Computed properties of Hf4Ir3RhPt4Zn4 (P-43m)

This crystal was built from ScRhPtZn (F-43m) by replacing 75% of the Rh by Ir in an ordered pattern, then replacing Sc by Hf.

The geometry is from r2SCAN (VASP, 450 eV cutoff) under symmetry constraints. Values from PBEsol (VASP), the machine-learned potential MACE-MPA-0 and SCAN+rVV10 (VASP) follow a separate relaxation.

Computing times, on virtual CPUs of a shared Intel Xeon server
Method | k-points | One run
r2SCAN (VASP) | 5×5×5 | 3 min on 6 CPUs
PBEsol (VASP) | 5×5×5 | 3.3 min on 1 CPU
SCAN+rVV10 (VASP) | 5×5×5 | 3.9 min on 12 CPUs
MACE-MPA-0 | n/a | under 1 s on 1 CPU
One run is the wall time to compute the 16-atom cell from scratch, at fixed geometry with those k-points, plus any analysis of its bands, orbitals and charges, which differs between methods.

A machine-learned potential finds that this structure, once disturbed, distorts and gains at least 79 meV per atom. SCAN+rVV10 is the meta-GGA SCAN with nonlocal correlation for dispersion forces. The density of states is a broadened average over interpolated bands, and can be 20% or more from the value at the Fermi level itself.

data_Hf4Ir3RhPt4Zn4
_symmetry_space_group_name_H-M 'P-43m'
_symmetry_Int_Tables_number 215
_cell_length_a 6.321
_cell_length_b 6.321
_cell_length_c 6.321
_cell_angle_alpha 90
_cell_angle_beta 90
_cell_angle_gamma 90
loop_
_atom_site_label
_atom_site_fract_x
_atom_site_fract_y
_atom_site_fract_z
Hf1 0.2499 0.2499 0.2499
Zn1 0.2508 0.2508 0.7492
Ir1 0 0 0.5
Rh1 0.5 0.5 0.5
Pt1 0 0.5 0.5
Pt2 0 0 0

Formation energy (eV/atom): r2SCAN gives −0.864, PBEsol gives −0.773, MACE-MPA-0 gives −0.795, SCAN+rVV10 gives −0.894
Volume per atom (Å³): r2SCAN gives 15.78, PBEsol gives 15.55, MACE-MPA-0 gives 15.91, SCAN+rVV10 gives 15.27
Density of states within 0.4 eV of E_F (states/eV per atom): r2SCAN gives 0.50, PBEsol gives 0.53, SCAN+rVV10 gives 0.48

It has no band gap in r2SCAN.

At 0 K, MACE-MPA-0 finds it unstable against strain.